Relaxed structures: MoCrS2Se2

The amount of I in MoCrS2Se2 was varied, by putting it in place of one Se atom (next to 3 Mo) in cells of 24 and 12 atoms. In each cell the atoms and the lattice relaxed.

MoCrS2Se2 (P3m1), relaxed in r2SCAN+rVV10 (VASP):
{"group": "P3m1", "cell": {"a": 3.188, "c": 12.733}, "sites": [["Cr", "1a", 0, 0, 0.7366], ["Mo", "1a", 0, 0, 0.2633], ["S", "1b", "1/3", "2/3", 0.3841], ["S", "1c", "2/3", "1/3", 0.6268], ["Se", "1b", "1/3", "2/3", 0.1288], ["Se", "1c", "2/3", "1/3", 0.8604]]}

I substituting for Se (next to 3 Mo) in MoCrS2Se2 (P3m1), 12.5% I, spin-polarized, relaxed in PBE+D3(BJ) (VASP):
{"group": "P3m1", "cell": {"a": 6.361, "c": 12.421}, "sites": [["Cr", "1b", "1/3", "2/3", 0.7306], ["Cr", "3d", 0.3333, 0.1667, 0.7314], ["I", "1a", 0, 0, 0.1048], ["Mo", "1b", "1/3", "2/3", 0.2707], ["Mo", "3d", 0.3356, 0.1678, 0.271], ["S", "1a", 0, 0, 0.3927], ["S", "1c", "2/3", "1/3", 0.62], ["S", "3d", 0.1664, 0.3328, 0.6194], ["S", "3d", 0.5012, 0.0024, 0.3954], ["Se", "1c", "2/3", "1/3", 0.8598], ["Se", "3d", 0.0008, 0.5004, 0.1313], ["Se", "3d", 0.1672, 0.3345, 0.8586]]}

I substituting for Se (next to 3 Mo) in MoCrS2Se2 (P3m1), 25% I, spin-polarized, relaxed in PBE+D3(BJ) (VASP):
12
Lattice="3.1877 0 0 -1.5939 2.7606 0 0 0 24.9765" pbc="T T T"
I 0 1.84 1.448
Mo 0 0 3.604
S 0 1.84 5.112
S 1.594 0.92 7.867
Cr 0 0 9.26
Se 1.594 0.92 10.845
Se 0 1.84 14.033
Mo 0 0 15.754
S 0 1.84 17.289
S 1.594 0.92 20.092
Cr 0 0 21.483
Se 1.594 0.92 23.073
